Computed properties of Y2CuNi (P4/mmm)

Y2CuNi was built from Y2RuNi (P4/mmm) by replacing Ru by Cu.

Method
r2SCAN: meta-GGA DFT, gave the structure
HSE12: hybrid DFT, relaxed for itself

Computing times, on virtual CPUs of a shared Intel Xeon server
Method | k-points | One run
r2SCAN | 11×11×6 | 62 s on 1 CPU
r2SCAN+rVV10 | 11×11×6 | 25 s on 1 CPU
HSE12 | 9×9×5 | 49 s on 4 CPUs
One run is the wall time to compute the 4-atom cell from scratch, at fixed geometry with those k-points, plus any analysis of its bands, orbitals and charges, which differs between methods.

The properties listed below are for a state with no moment on Ni. The plasma energy is the unscreened one, from the bands' slopes on the Fermi surface, which was sampled on a fine grid of its own, and not on the k-mesh. It is not the plasmon's energy, which is shifted by transitions between bands. Among metals that have been measured, Drude fits to optical data mostly come within 10% of such values for simple and noble metals. They are up to about 40% lower for transition metals and their compounds, and lower still for strongly correlated ones. The mean over directions is a root mean square. The resistivity is only the part that phonons cause in a perfect, ordered crystal, by the Boltzmann equation with harmonic phonons and no thermal expansion. In tests, half of 74 compounds measured 1.1 to 2 times r2SCAN's value, or 1.2 to 2.1 times PBEsol's, in part from their defects. A quarter measured more, carbides often several times as much, and a few about a third less than was computed. The mean over directions is the inverse of the mean conductivity, and is near a polycrystal's value. HSE12 tends to make a metal's bands too wide and its moments too large, so a GGA is often nearer to measurement. HSE12 is a refit of the screened hybrid HSE06, with more exact exchange.

Structure
Tetragonal, P4/mmm (No. 123), with a = 3.413 Å, c = 6.853 Å
Ni 1c (1/2, 1/2, 0)
Y 2g (0, 0, 0.243)
Cu 1d (1/2, 1/2, 1/2)

Stability
At 0 K, r2SCAN finds no imaginary vibration in a supercell of 128 atoms.

Properties
Method | Formation energy (eV/atom) | Volume per atom (Å³) | Resistivity from phonons at 300 K (mean over directions), in μΩ cm | Drude plasma energy (mean over directions), in eV
r2SCAN | −0.285 | 19.95 | 19.5 | 5.65
HSE12 | n/a | 20.22 | n/a | n/a

It has no band gap in r2SCAN. It has none in HSE12 either.